Relaxed structures: ZrN

One point defect at a time was put into strained ZrN: N vacancy; Zr vacancy; H interstitial. The perfect cell has 36 atoms. Its lattice was held, and the atoms relaxed.

ZrN (P63/mmc), under +0.8% of biaxial strain in the (0001) plane, relaxed in PBEsol (VASP):
{"group": "P6_3/mmc", "cell": {"a": 3.19, "c": 5.421}, "sites": [["N", "2a", 0, 0, 0], ["Zr", "2c", "1/3", "2/3", 0.25]]}

A neutral N vacancy in ZrN (P63/mmc), under +0.8% of biaxial strain in the (0001) plane, 36-atom cell, relaxed in PBEsol (VASP):
{"group": "R-3m", "cell": {"a": 9.571, "c": 16.263}, "sites": [["N", "3b", 0, 0, 0.5], ["N", "6c", 0, 0, 0.161], ["N", "6c", 0, 0, 0.3323], ["N", "18f", 0, 0.3343, 0], ["N", "18g", 0, 0.3326, 0.5], ["Zr", "18h", 0.1063, 0.5531, 0.5818], ["Zr", "18h", 0.1105, 0.5553, 0.2507], ["Zr", "18h", 0.1107, 0.5554, 0.9158]]}

A neutral Zr vacancy in ZrN (P63/mmc), under +0.8% of biaxial strain in the (0001) plane, 36-atom cell, relaxed in PBEsol (VASP):
{"group": "R3m", "cell": {"a": 9.571, "c": 16.263}, "sites": [["N", "9b", 0.0981, 0.5491, 0.7247], ["N", "9b", 0.0987, 0.5493, 0.5523], ["N", "9b", 0.1075, 0.5538, 0.3877], ["N", "9b", 0.1077, 0.5538, 0.2234], ["N", "9b", 0.11, 0.555, 0.8893], ["N", "9b", 0.1109, 0.5554, 0.0563], ["Zr", "3a", 0, 0, 0.3048], ["Zr", "3a", 0, 0, 0.6403], ["Zr", "9b", 0.2171, 0.1086, 0.1356], ["Zr", "9b", 0.218, 0.109, 0.8076], ["Zr", "9b", 0.2195, 0.1098, 0.4736], ["Zr", "18c", 0.0019, 0.3398, 0.6385]]}

A neutral H interstitial in ZrN (P63/mmc), under +0.8% of biaxial strain in the (0001) plane, 36-atom cell, relaxed in PBEsol (VASP):
{"group": "R3m", "cell": {"a": 9.571, "c": 16.263}, "sites": [["H", "3a", 0, 0, 0.1379], ["N", "9b", 0.1084, 0.5542, 0.8886], ["N", "9b", 0.1087, 0.5544, 0.7202], ["N", "9b", 0.1098, 0.5549, 0.5544], ["N", "9b", 0.1101, 0.5551, 0.0547], ["N", "9b", 0.1109, 0.2217, 0.5544], ["N", "9b", 0.1109, 0.5555, 0.3875], ["Zr", "3a", 0, 0, 0.307], ["Zr", "3a", 0, 0, 0.6379], ["Zr", "3a", 0, 0, 0.9684], ["Zr", "9b", 0.2215, 0.1108, 0.4709], ["Zr", "9b", 0.2219, 0.4438, 0.8045], ["Zr", "9b", 0.2222, 0.1111, 0.8045], ["Zr", "18c", 0.0003, 0.3336, 0.3044]]}
